Crystal record: K4ZnSb2 (R-3m)

The starting structure is a calculated one, made by putting other elements into a structure from the Materials Project or the Crystallography Open Database and relaxing it with the learned potential PET-OMat.

How was it computed?
Structure relaxed by r2SCAN in our DFT code. Relaxed separately: the hybrid HSE06 (our DFT code) and PBEsol (our DFT code).

Computing times, on virtual CPUs of a shared AMD EPYC server
Method | k-points | One run
r2SCAN (our DFT code) | 5×5×5 | 47 s on 1 CPU
PBEsol (our DFT code) | 5×5×5 | 23 s on 1 CPU
r2SCAN+D4 (our DFT code) | 5×5×5 | 33 s on 1 CPU
DD-RSH-CAM (VASP) | 3×3×3 | not given
HSE06 (our DFT code) | 3×3×3 | 64 s on 1 CPU
One run is the wall time to compute the 7-atom cell from scratch, at fixed geometry with those k-points, plus any analysis of its bands, orbitals and charges, which differs between methods. One run of DD-RSH-CAM (VASP) leaves out the run for its permittivity. Semilocal runs correct the energies, forces and stresses of HSE06 (our DFT code) for a coarse k-mesh, and a single run's time leaves them out.

Spin-orbit coupling is left out of the properties listed below, though the crystal holds Sb. The HSE06 k-mesh is coarse, which can put its gap about 0.05 eV off.

What does the calculation predict?
Property | Method and value
Band gap (eV) | r2SCAN gives 1.32, HSE06 gives 1.45, PBEsol gives 0.93
Formation energy (eV/atom) | r2SCAN gives −0.567, HSE06 gives −0.504, PBEsol gives −0.402
Volume per atom (Å³) | r2SCAN gives 42.81, HSE06 gives 43.54, PBEsol gives 41.57
Mean static permittivity | r2SCAN gives 7.8
Bulk modulus (GPa) | HSE06 gives 13, PBEsol gives 14

In r2SCAN the gap is nearly direct; the valence edge is mainly Sb p; the conduction edge is mainly K s and Sb s. The hybrid DD-RSH-CAM in the program VASP disagrees on the band gap, giving 1.99 eV. The machine-learned potential PET-OMAD-S+D3(BJ) disagrees on the volume per atom, giving 38.45 Å³.

What is known of its stability?
At 0 K, r2SCAN finds no imaginary vibration at the zone centre.

Where are the atoms?
The crystal is trigonal (R-3m). Its primitive cell in extended XYZ format, in Å:
7
Lattice="-3.001 0 5.1979 -6.0021 0 0 3.001 -9.6051 -1.7326" pbc="T T T"
K 0 -6.008 0
K -6.002 -3.597 3.465
K -3.001 -1.373 1.733
K -3.001 -8.232 1.733
Zn 0 0 0
Sb 0 -2.472 0
Sb -6.002 -7.134 3.465